Relaxed structures: GaAlN2

One point defect at a time was put into GaAlN2: Ga vacancy; Li interstitial. The perfect cell has 32 atoms. Its lattice was held, and the atoms relaxed.

A neutral Ga vacancy in GaAlN2 (P-4m2), 32-atom cell, spin-polarized, relaxed in PBEsol (Quantum ESPRESSO):
{"group": "I-42m", "cell": {"a": 8.887, "c": 8.849}, "sites": [["Al", "16j", 0.0031, 0.2503, 0.2505], ["Ga", "2b", 0, 0, 0.5], ["Ga", "4c", 0, 0.5, 0], ["Ga", "8i", 0.249, 0.249, 0.0025], ["N", "8i", 0.1253, 0.1253, 0.3711], ["N", "8i", 0.136, 0.136, 0.8585], ["N", "16j", 0.124, 0.3749, 0.6301]]}

A neutral Li interstitial in GaAlN2 (P-4m2), 32-atom cell, relaxed in PBEsol (Quantum ESPRESSO):
{"group": "I-42m", "cell": {"a": 8.887, "c": 8.849}, "sites": [["Al", "4d", 0, 0.5, 0.25], ["Al", "4e", 0, 0, 0.2381], ["Al", "8i", 0.2486, 0.2486, 0.7485], ["Ga", "8f", 0, 0.2501, 0], ["Ga", "8g", 0, 0.2616, 0.5], ["Li", "2b", 0, 0, 0.5], ["N", "8i", 0.1219, 0.1219, 0.6286], ["N", "8i", 0.1269, 0.1269, 0.1282], ["N", "16j", 0.1232, 0.3733, 0.8678]]}
